Crystal record: Li4FeF7 (F-43m)

The starting structure is that of Li4VF7 (F-43m), with V replaced by Fe.

VASP relaxed the atoms and the lattice in PBE+U, with PBE PAW potentials (Li_sv, F, Fe_pv), a 520 eV cutoff, Gaussian smearing of 0.05 eV, U = 5.3 eV on Fe d and 4×4×3 k-points along the computed cell's own vectors. r2SCAN was run once at that geometry, with no U, from the same starting spins. The spins are collinear and spin–orbit coupling is left out, so no moment has an orbital part. An atom's moment is the part within a sphere round it, so the atoms' moments needn't add up to the cell's. In a test, such moments on V to Ni lay typically 0.2 to 0.4 μB from measured ordered moments. In a test, a search of spin orders like the one below ended with antiparallel spins for three in four known antiferromagnets, and with parallel ones for seven in eight ferromagnets.

Computing times, on virtual CPUs of a shared Intel Xeon server
Method | k-points | Work | Runs | Total CPU time
PBE+U (VASP) | 4×4×3 | 1 cell of 24 atoms, relaxed | 7 | 1.9 h
r2SCAN (VASP) | 4×4×3 | 1 cell of 24 atoms, fixed geometry | 1 | 68 min
A total includes any relaxation, mostly from another method's geometry, and further runs for band edges, spin states, other properties or references, whose cells and meshes can differ.

The PBE+U formation energy is against the pure elements, each relaxed by the same method but with no U on Fe. It includes the fitted corrections of Wang et al. (2021) that the Materials Project uses: −0.462 eV for each F and −2.256 eV for each Fe. In a test on known compounds, such values lay typically 0.05 eV per atom from measured enthalpies, and over 0.18 in one case of ten. It doesn't show whether the crystal is stable against other compounds.

The crystal is cubic (F-43m). Its 24-atom cell in POSCAR format:
Li4FeF7
1.0
0 4.1952 4.1952
0 -4.1952 4.1952
8.3904 0 0
Li F Fe
8 14 2
Direct
0.2527 0 0.1263
0.7473 0 0.1263
0.5 0.2473 0.3737
0.5 0.7527 0.3737
0.7527 0.5 0.6263
0.2473 0.5 0.6263
0 0.7473 0.8737
0 0.2527 0.8737
0 0 0.264
0.764 0.236 0.5
0.764 0.764 0.5
0 0 0.736
0.5 0 0.25
0.236 0.236 0.5
0.236 0.764 0.5
0.5 0.5 0.764
0.264 0.736 0
0.264 0.264 0
0.5 0.5 0.236
0 0.5 0.75
0.736 0.736 0
0.736 0.264 0
0 0 0.5
0.5 0.5 0

Spin moments in μB, in the same order of atoms:
PBE+U: 0.00 0.00 0.00 0.00 0.00 0.00 0.00 0.00 0.07 0.07 0.07 0.07 0.00 0.07 0.07 −0.07 −0.07 −0.07 −0.07 0.00 −0.07 −0.07 4.45 −4.45
r2SCAN: 0.00 0.00 0.00 0.00 0.00 0.00 0.00 0.00 0.09 0.09 0.09 0.09 0.00 0.09 0.09 −0.09 −0.09 −0.09 −0.09 0.00 −0.09 −0.09 4.32 −4.32

Net spin moment of the 24-atom cell: PBE+U gives 0.00 μB, r2SCAN gives 0.00 μB
Formation energy: PBE+U gives −3.035 eV/atom
Volume: PBE+U gives 12.31 Å³ per atom

In PBE+U the state given has antiparallel spins that cancel, and a gap at the computed k-points. Its spins started with sizes of 5 μB on Fe. The cell was doubled to hold this order. The crystal was first relaxed from a start with parallel spins, and two other patterns of signs were then tried at that geometry. The lower lay 1 meV per atom of Fe below the first state, so it was relaxed in its turn and is the one given. The first had parallel spins, with a net moment of 10.00 μB for this cell. So small a difference leaves the true order open. The relaxation kept the symmetry of the atoms and their starting spins. Any distortions of under 0.02 Å were then averaged out.